Crystal record: FeZnGeO4 (Pnma)

The starting structure is that of MnZnGeO4 (Pnma), with Mn replaced by Fe.

Method
VASP relaxed the atoms and the lattice in PBE+U, with PBE PAW potentials (O, Fe_pv, Zn, Ge_d), a 520 eV cutoff, Gaussian smearing of 0.05 eV, U = 5.3 eV on Fe d and 2×4×5 k-points along the computed cell's own vectors. r2SCAN was run once at that geometry, with no U, from the same starting spins. The spins are collinear and spin–orbit coupling is left out, so no moment has an orbital part. An atom's moment is the part within a sphere round it, so the atoms' moments needn't add up to the cell's. In a test, such moments on V to Ni lay typically 0.2 to 0.4 μB from measured ordered moments. In a test, a search of spin orders like the one below ended with antiparallel spins for three in four known antiferromagnets, and with parallel ones for seven in eight ferromagnets.

Computing times, on virtual CPUs of a shared server
Method | k-points | Work | Runs | Total CPU time
PBE+U (VASP) | 2×4×5 | 1 cell of 28 atoms, relaxed | 7 | 7.2 h
r2SCAN (VASP) | 2×4×5 | 1 cell of 28 atoms, fixed geometry | 1 | 87 min
A total includes any relaxation, mostly from another method's geometry, and further runs for band edges, spin states, other properties or references, whose cells and meshes can differ.

The PBE+U formation energy is against the pure elements, each relaxed by the same method but with no U on Fe. It includes the fitted corrections of Wang et al. (2021) that the Materials Project uses: −0.687 eV for each O and −2.256 eV for each Fe. In a test on known compounds, such values lay typically 0.05 eV per atom from measured enthalpies, and over 0.18 in one case of ten. It doesn't show whether the crystal is stable against other compounds.

Structure
The crystal is orthorhombic (Pnma). Its 28-atom cell in JSON:
{"lattice_angstrom": [[10.725, 0.0, 0.0], [0.0, 6.2108, 0.0], [0.0, 0.0, 4.9984]], "species": ["O", "O", "O", "O", "O", "O", "O", "O", "O", "O", "O", "O", "O", "O", "O", "O", "Fe", "Fe", "Fe", "Fe", "Zn", "Zn", "Zn", "Zn", "Ge", "Ge", "Ge", "Ge"], "fractional": [[0.1657, 0.5239, 0.727], [0.6657, 0.9761, 0.773], [0.8343, 0.0239, 0.273], [0.3343, 0.4761, 0.227], [0.8343, 0.4761, 0.273], [0.3343, 0.0239, 0.227], [0.1657, 0.9761, 0.727], [0.6657, 0.5239, 0.773], [0.0912, 0.75, 0.2123], [0.5912, 0.75, 0.2877], [0.9088, 0.25, 0.7877], [0.4088, 0.25, 0.7123], [0.4445, 0.75, 0.7708], [0.9445, 0.75, 0.7292], [0.5555, 0.25, 0.2292], [0.0555, 0.25, 0.2708], [0.2766, 0.75, 0.0092], [0.7766, 0.75, 0.4908], [0.7234, 0.25, 0.9908], [0.2234, 0.25, 0.5092], [0.0, 0.5, 0.0], [0.5, 0.0, 0.5], [0.0, 0.0, 0.0], [0.5, 0.5, 0.5], [0.0952, 0.75, 0.5649], [0.5952, 0.75, 0.9351], [0.9048, 0.25, 0.4351], [0.4048, 0.25, 0.0649]]}

Spin moments in μB, in the same order of atoms:
PBE+U: −0.01 0.01 −0.01 0.01 −0.01 0.01 −0.01 0.01 0.01 −0.01 0.01 −0.01 0.02 −0.02 0.02 −0.02 3.75 −3.75 3.75 −3.75 0.00 0.00 0.00 0.00 0.00 0.00 0.00 0.00
r2SCAN: −0.02 0.02 −0.02 0.02 −0.02 0.02 −0.02 0.02 0.03 −0.03 0.03 −0.03 0.03 −0.03 0.03 −0.03 3.66 −3.66 3.66 −3.66 −0.01 0.01 −0.01 0.01 0.00 0.00 0.00 0.00

Results
Property | Method and value
Net spin moment of the 28-atom cell | PBE+U gives 0.00 μB, r2SCAN gives 0.00 μB
Formation energy | PBE+U gives −1.857 eV/atom
Volume | PBE+U gives 11.89 Å³ per atom

In PBE+U the state given has antiparallel spins that cancel, and a gap at the computed k-points. Its spins started with sizes of 5 μB on Fe. The crystal was first relaxed from a start with parallel spins, and two other patterns of signs were then tried at that geometry. The lower lay 8 meV per atom of Fe below the first state, so it was relaxed in its turn and is the one given. The first had parallel spins, with a net moment of 16.00 μB for this cell. So small a difference leaves the true order open. The relaxation kept the symmetry of the atoms and their starting spins. Any distortions of under 0.02 Å were then averaged out.